Pt6ZnSb (P4/mmm)

The starting structure is a calculated one from the Alexandria database (agm005755016).

The geometry is from PBEsol (VASP, 450 eV cutoff) under symmetry constraints. Single-point runs followed with the hybrid HSE06 (VASP) and PBEsol+SOC (GPAW). Values from the machine-learned potential PET-OMAD-S follow a separate relaxation.

Computing times, on virtual CPUs of a shared Intel Xeon server
Method | k-points | One run
PBEsol (VASP) | 10×10×5 | not given
PBEsol+SOC (GPAW) | 10×10×5 | 5.3 min on 4 CPUs
r2SCAN (GPAW) | 10×10×5 | 7.2 min on 8 CPUs
HSE06 (VASP) | 8×8×4 | not given
PET-OMAD-S | n/a | under 1 s on 1 CPU
One run is the wall time to compute the 8-atom cell from scratch, at fixed geometry with those k-points, plus any analysis of its bands, orbitals and charges, which differs between methods. HSE06 (VASP) takes its exact exchange from every second k-point along each axis.

HSE06 tends to make a metal's bands too wide and its moments too large, so a GGA is often nearer to measurement. The density of states is a broadened average over interpolated bands, and can be 20% or more from the value at the Fermi level itself.

{"space_group": "P4/mmm (No. 123)", "abc_angstrom": [3.947, 3.947, 7.906], "angles": [90, 90, 90], "sites": [["Zn", "1c", 0.5, 0.5, 0], ["Sb", "1d", 0.5, 0.5, 0.5], ["Pt", "1a", 0, 0, 0], ["Pt", "1b", 0, 0, 0.5], ["Pt", "4i", 0, 0.5, 0.2401]]}

Property | Method and value
Formation energy (eV/atom) | PBEsol gives −0.302, PET-OMAD-S gives −0.286
Volume per atom (Å³) | PBEsol gives 15.39, PET-OMAD-S gives 15.39
Bulk modulus (GPa) | PBEsol gives 236, PET-OMAD-S gives 214
Density of states at E_F (states/eV per atom) | PBEsol gives 0.53, HSE06 gives 0.34, PBEsol+SOC gives 0.46
Shear modulus (GPa) | PBEsol gives 71, PET-OMAD-S gives 62
Debye temperature from elasticity (K) | PBEsol gives 266, PET-OMAD-S gives 249
Highest phonon at Γ (cm⁻¹) | PBEsol gives 192, PET-OMAD-S gives 185

It has no band gap in PBEsol, and the states at the Fermi level are mainly Pt d. It has none in HSE06 either.

At 0 K, PBEsol finds no imaginary vibration at the zone centre.